Relaxed structures: CdS

Biaxial strain was applied to CdS in the (0001) plane. Positive strain is tensile. The atoms and the rest of the lattice relaxed, so that the only stress is the imposed one.

CdS (P63mc), -1% biaxial strain in the (0001) plane, relaxed in PBEsol (VASP):
{"group": "P6_3mc", "cell": {"a": 4.088, "c": 6.784}, "sites": [["Cd", "2b", "1/3", "2/3", 0.0025], ["S", "2b", "1/3", "2/3", 0.3745]]}

CdS (P63mc), +2% biaxial strain in the (0001) plane, relaxed in PBEsol (VASP):
{"group": "P6_3mc", "cell": {"a": 4.212, "c": 6.591}, "sites": [["Cd", "2b", "1/3", "2/3", 0.9957], ["S", "2b", "1/3", "2/3", 0.3813]]}

CdS (P63mc), +2% biaxial strain in the (0001) plane, other dimensions held, relaxed in PBEsol (VASP):
{"group": "P6_3mc", "cell": {"a": 4.212, "c": 6.721}, "sites": [["Cd", "2b", "1/3", "2/3", 0.9981], ["S", "2b", "1/3", "2/3", 0.3789]]}
